Relaxed structures: Cd3HgS3Se

One point defect at a time was put into Cd3HgS3Se: Hg-on-Se antisite; Cd-on-Hg antisite. The perfect cell has 32 atoms. Its lattice was held, and the atoms relaxed.

A neutral Hg-on-Se antisite in Cd3HgS3Se (Amm2), 32-atom cell, spin-polarized, relaxed in PBEsol:
{"group": "Cmm2", "cell": {"a": 8.352, "b": 16.692, "c": 11.789}, "sites": [["Cd", "4c", 0.25, 0.25, 0.4926], ["Cd", "4d", 0.2456, 0.5, 0.9805], ["Cd", "4e", 0, 0.1219, 0.7528], ["Cd", "4e", 0, 0.1365, 0.2753], ["Cd", "4e", 0, 0.3714, 0.2452], ["Cd", "4e", 0, 0.3756, 0.7496], ["Hg", "2a", 0, 0, 0.1353], ["Hg", "4c", 0.25, 0.25, 0.0021], ["Hg", "4d", 0.2489, 0.5, 0.5051], ["S", "2a", 0, 0, 0.6262], ["S", "2b", 0, 0.5, 0.6287], ["S", "4e", 0, 0.2451, 0.1272], ["S", "8f", 0.2407, 0.3762, 0.3754], ["S", "8f", 0.2488, 0.3722, 0.8712], ["Se", "2b", 0, 0.5, 0.1184], ["Se", "4e", 0, 0.248, 0.6222]]}

A neutral Cd-on-Hg antisite in Cd3HgS3Se (Amm2), 32-atom cell, relaxed in PBEsol:
{"group": "Cmm2", "cell": {"a": 8.352, "b": 16.692, "c": 11.789}, "sites": [["Cd", "2a", 0, 0, 0.9937], ["Cd", "2b", 0, 0.5, 0.5001], ["Cd", "2b", 0, 0.5, 0.9936], ["Cd", "4e", 0, 0.2502, 0.4935], ["Cd", "8f", 0.2496, 0.372, 0.2534], ["Cd", "8f", 0.25, 0.3783, 0.7528], ["Hg", "2a", 0, 0, 0.5007], ["Hg", "4e", 0, 0.2499, 0.0003], ["S", "4c", 0.25, 0.25, 0.1261], ["S", "4d", 0.2483, 0.5, 0.6249], ["S", "4e", 0, 0.1249, 0.8739], ["S", "4e", 0, 0.1251, 0.3742], ["S", "4e", 0, 0.3749, 0.8741], ["S", "4e", 0, 0.3759, 0.3751], ["Se", "4c", 0.25, 0.25, 0.6257], ["Se", "4d", 0.25, 0.5, 0.1258]]}

A neutral Cd-on-Hg antisite in Cd3HgS3Se (Amm2), 32-atom cell, relaxed in r2SCAN:
{"group": "Cmm2", "cell": {"a": 8.427, "b": 16.844, "c": 11.895}, "sites": [["Cd", "2a", 0, 0, 0.994], ["Cd", "2b", 0, 0.5, 0.4999], ["Cd", "2b", 0, 0.5, 0.9938], ["Cd", "4e", 0, 0.2502, 0.4936], ["Cd", "8f", 0.2495, 0.3722, 0.2533], ["Cd", "8f", 0.2499, 0.122, 0.7527], ["Hg", "2a", 0, 0, 0.501], ["Hg", "4e", 0, 0.2499, 0.0002], ["S", "4c", 0.25, 0.25, 0.1263], ["S", "4d", 0.248, 0.5, 0.6251], ["S", "4e", 0, 0.1248, 0.8738], ["S", "4e", 0, 0.1252, 0.3741], ["S", "4e", 0, 0.3751, 0.874], ["S", "4e", 0, 0.3758, 0.3751], ["Se", "4c", 0.25, 0.25, 0.6255], ["Se", "4d", 0.2499, 0.5, 0.1257]]}
